CaMgY2 (P4/mmm)

The starting structure is a calculated one from the Alexandria database (agm003173789).

How was it computed?
We optimised the atoms and lattice with plane-wave r2SCAN in our DFT code, keeping the symmetry. We then ran the hybrid HSE06 (our DFT code) on the result. For comparison we relaxed it with PBEsol (our DFT code) and the machine-learned potential MACE-MPA-0.

Computing times, on virtual CPUs of a shared AMD EPYC server
Method | k-points | One run
r2SCAN (our DFT code) | 10×10×4 | 33 s on 1 CPU
r2SCAN (VASP) | 10×10×4 | not given
PBEsol (our DFT code) | 10×10×4 | 22 s on 1 CPU
r2SCAN+SOC (our DFT code) | 10×10×4 | 56 s on 1 CPU
HSE06 (our DFT code) | 10×10×4 | 49 s on 4 CPUs
HSE12s (our DFT code) | 10×10×4 | 48 s on 4 CPUs
MACE-MPA-0 | n/a | under 1 s on 1 CPU
One run is the wall time to compute the 4-atom cell from scratch, at fixed geometry with those k-points, plus any analysis of its bands, orbitals and charges, which differs between methods.

HSE06 tends to make a metal's bands too wide and its moments too large, so a GGA is often nearer to measurement. The density of states is a broadened average over interpolated bands, and can be 20% or more from the value at the Fermi level itself.

Where are the atoms?
data_CaMgY2
_symmetry_space_group_name_H-M 'P4/mmm'
_symmetry_Int_Tables_number 123
_cell_length_a 3.789
_cell_length_b 3.789
_cell_length_c 9.129
_cell_angle_alpha 90
_cell_angle_beta 90
_cell_angle_gamma 90
loop_
_atom_site_label
_atom_site_fract_x
_atom_site_fract_y
_atom_site_fract_z
Mg1 0 0 0.5
Ca1 0 0 0
Y1 0.5 0.5 0.3

What does the calculation predict?
Property | Method and value
Formation energy (eV/atom) | r2SCAN gives −0.001, PBEsol gives 0.019, MACE-MPA-0 gives 0.011
Volume per atom (Å³) | r2SCAN gives 32.77, PBEsol gives 30.99, MACE-MPA-0 gives 32.26
Bulk modulus (GPa) | PBEsol gives 33, MACE-MPA-0 gives 34
Density of states at E_F (states/eV per atom) | r2SCAN gives 1.03, HSE06 gives 0.67, PBEsol gives 1.12
Shear modulus (GPa) | PBEsol gives 21, MACE-MPA-0 gives 20
Debye temperature from elasticity (K) | PBEsol gives 268, MACE-MPA-0 gives 264

It has no band gap in r2SCAN, and the states at the Fermi level are mainly Y d. It has none in HSE06 or HSE12s either.

What is known of its stability?
At 0 K, PBEsol finds no imaginary vibration at the zone centre.